Relaxed structures: Pt2PdNi3

Films of Pt2PdNi3 with (11-20) faces were cut to different thicknesses. Each has the bulk's composition, and bare surfaces. The in-plane lattice was held at the bulk's, and all atoms relaxed.

The (11-20) surface of Pt2PdNi3 (P3m1), 4.0 Å film, spin-polarized, relaxed in PBEsol:
18
Lattice="12.6334 0 0 0 4.6153 0 0 0 15.6646" pbc="T T F"
Pd 0.038 2.32 6.512
Pt 6.193 2.289 6.502
Pt 8.51 3.83 6.507
Ni 10.549 0.733 6.694
Ni 4.096 0.795 6.709
Ni 2.2 3.883 6.721
Pd 0.05 0.012 7.832
Pt 8.472 1.529 7.832
Ni 2.132 1.586 7.832
Ni 10.578 3.05 7.832
Ni 4.138 3.069 7.832
Pt 6.206 4.593 7.832
Ni 2.2 3.883 8.944
Ni 10.549 0.733 8.971
Ni 4.096 0.795 8.955
Pd 0.038 2.32 9.152
Pt 6.193 2.289 9.162
Pt 8.51 3.83 9.157

The (11-20) surface of Pt2PdNi3 (P3m1), 5.3 Å film, spin-polarized, relaxed in PBEsol:
24
Lattice="12.6334 0 0 0 4.6153 0 0 0 16.997" pbc="T T F"
Pd 0.05 2.328 6.487
Pt 6.183 2.272 6.497
Pt 8.51 3.847 6.485
Ni 10.576 0.725 6.763
Ni 4.088 0.783 6.787
Ni 2.18 3.892 6.847
Pt 8.494 1.546 7.745
Pt 6.206 4.574 7.741
Pd 0.039 0.021 7.808
Ni 2.147 1.595 7.798
Ni 4.127 3.043 7.82
Ni 10.565 3.065 7.787
Ni 4.127 0.736 9.177
Ni 10.565 0.758 9.21
Pd 0.039 2.329 9.189
Ni 2.147 3.903 9.199
Pt 6.206 2.266 9.256
Pt 8.494 3.853 9.251
Ni 2.18 1.584 10.15
Ni 10.576 3.032 10.234
Ni 4.088 3.091 10.21
Pd 0.05 0.02 10.51
Pt 8.51 1.54 10.512
Pt 6.183 4.579 10.5

The (11-20) surface of Pt2PdNi3 (P3m1), 6.7 Å film, spin-polarized, relaxed in PBEsol:
30
Lattice="12.6334 0 0 0 4.6153 0 0 0 18.3293" pbc="T T F"
Pd 0.087 2.312 6.514
Pt 6.163 2.296 6.516
Pt 8.501 3.837 6.512
Ni 10.583 0.715 6.759
Ni 4.064 0.807 6.802
Ni 2.187 3.893 6.841
Pt 8.494 1.532 7.728
Pt 6.189 4.599 7.74
Pd 0.046 0.009 7.791
Ni 10.592 3.041 7.782
Ni 2.144 1.58 7.9
Ni 4.11 3.072 7.858
Ni 4.09 0.747 9.165
Ni 10.563 0.801 9.165
Pd 0.02 2.326 9.165
Pt 6.186 2.291 9.165
Pt 8.554 3.83 9.165
Ni 2.183 3.85 9.165
Ni 2.144 1.58 10.429
Pd 0.046 0.009 10.538
Ni 10.592 3.041 10.547
Ni 4.11 3.072 10.472
Pt 8.494 1.532 10.601
Pt 6.189 4.599 10.589
Ni 4.064 0.807 11.527
Ni 2.187 3.893 11.488
Ni 10.583 0.715 11.571
Pd 0.087 2.312 11.815
Pt 6.163 2.296 11.813
Pt 8.501 3.837 11.817

The (11-20) surface of Pt2PdNi3 (P3m1), 8.0 Å film, spin-polarized, relaxed in PBEsol:
36
Lattice="12.6334 0 0 0 4.6153 0 0 0 19.6616" pbc="T T F"
Pd 0.093 2.318 6.502
Pt 6.16 2.288 6.495
Pt 8.504 3.841 6.472
Ni 10.583 0.716 6.754
Ni 4.058 0.81 6.833
Ni 2.195 3.894 6.891
Pt 8.494 1.538 7.726
Pt 6.19 4.589 7.739
Pd 0.047 0.016 7.797
Ni 10.591 3.047 7.798
Ni 2.145 1.584 7.945
Ni 4.107 3.066 7.912
Pt 8.544 3.841 9.147
Ni 4.086 0.736 9.199
Ni 10.578 0.79 9.169
Pd 0.022 2.332 9.159
Pt 6.188 2.277 9.165
Ni 2.165 3.855 9.232
Ni 2.165 1.547 10.429
Pd 0.022 0.024 10.503
Pt 8.544 1.533 10.515
Ni 4.086 3.044 10.462
Ni 10.578 3.097 10.492
Pt 6.188 4.585 10.496
Ni 4.107 0.758 11.749
Ni 2.145 3.892 11.717
Ni 10.591 0.739 11.864
Pd 0.047 2.324 11.865
Pt 6.19 2.281 11.923
Pt 8.494 3.846 11.936
Ni 2.195 1.587 12.771
Ni 4.058 3.118 12.829
Ni 10.583 3.024 12.907
Pd 0.093 0.01 13.16
Pt 8.504 1.534 13.189
Pt 6.16 4.596 13.167
